Relaxed structures: K4LiCuAsSb

In K4LiCuAsSb, every Sb atom was replaced by P or Bi. Each began in the structure of K4LiCuAsSb, and the atoms and the lattice relaxed within its symmetry.

K4LiCuAsSb (Cm), relaxed in HSE06 (VASP):
{"group": "Cm", "cell": {"a": 8.106, "b": 10.334, "c": 6.076, "beta": 92.01}, "sites": [["As", "2a", 0.0896, 0, 0.5045], ["Cu", "2a", 0.3253, 0, 0.7367], ["K", "4b", 0.2112, 0.326, 0.5028], ["K", "4b", 0.491, 0.3364, 0.9933], ["Li", "2a", 0.3349, 0, 0.2757], ["Sb", "2a", 0.0797, 0.5, 0.9907]]}

K4LiCuAsSb (Cm), relaxed in r2SCAN (VASP):
{"group": "Cm", "cell": {"a": 8.061, "b": 10.294, "c": 6.057, "beta": 92.28}, "sites": [["As", "2a", 0.0892, 0, 0.5045], ["Cu", "2a", 0.3244, 0, 0.7357], ["K", "4b", 0.211, 0.3257, 0.5044], ["K", "4b", 0.4914, 0.3374, 0.9926], ["Li", "2a", 0.3365, 0, 0.2765], ["Sb", "2a", 0.0792, 0.5, 0.9892]]}

K4LiCuAsP (Cm), relaxed in PBEsol (VASP):
{"group": "Cm", "cell": {"a": 7.702, "b": 9.879, "c": 5.768, "beta": 92.3}, "sites": [["As", "2a", 0.1017, 0, 0.5112], ["Cu", "2a", 0.3493, 0, 0.7562], ["K", "4b", 0.1992, 0.3328, 0.505], ["K", "4b", 0.4774, 0.3293, 0.9953], ["Li", "2a", 0.3452, 0, 0.243], ["P", "2a", 0.0846, 0.5, 0.9889]]}

K4LiCuAsP (Cm), relaxed in r2SCAN (VASP):
{"group": "Cm", "cell": {"a": 7.748, "b": 9.941, "c": 5.814, "beta": 92.26}, "sites": [["As", "2a", 0.1047, 0, 0.5095], ["Cu", "2a", 0.3488, 0, 0.7575], ["K", "4b", 0.1999, 0.3338, 0.5057], ["K", "4b", 0.4765, 0.3303, 0.995], ["Li", "2a", 0.3455, 0, 0.2418], ["P", "2a", 0.0822, 0.5, 0.99]]}

K4LiCuAsBi (Cm), relaxed in PBEsol (VASP):
{"group": "Cm", "cell": {"a": 8.074, "b": 10.309, "c": 6.051, "beta": 92.38}, "sites": [["As", "2a", 0.0827, 0, 0.5046], ["Bi", "2a", 0.0825, 0.5, 0.9885], ["Cu", "2a", 0.3183, 0, 0.7332], ["K", "4b", 0.2131, 0.3227, 0.5038], ["K", "4b", 0.4955, 0.3373, 0.9927], ["Li", "2a", 0.3332, 0, 0.2807]]}

K4LiCuAsBi (Cm), relaxed in r2SCAN (VASP):
{"group": "Cm", "cell": {"a": 8.127, "b": 10.377, "c": 6.106, "beta": 92.24}, "sites": [["As", "2a", 0.0849, 0, 0.5036], ["Bi", "2a", 0.0793, 0.5, 0.9901], ["Cu", "2a", 0.3185, 0, 0.7315], ["K", "4b", 0.2141, 0.3235, 0.5045], ["K", "4b", 0.4954, 0.3387, 0.9922], ["Li", "2a", 0.3324, 0, 0.2814]]}
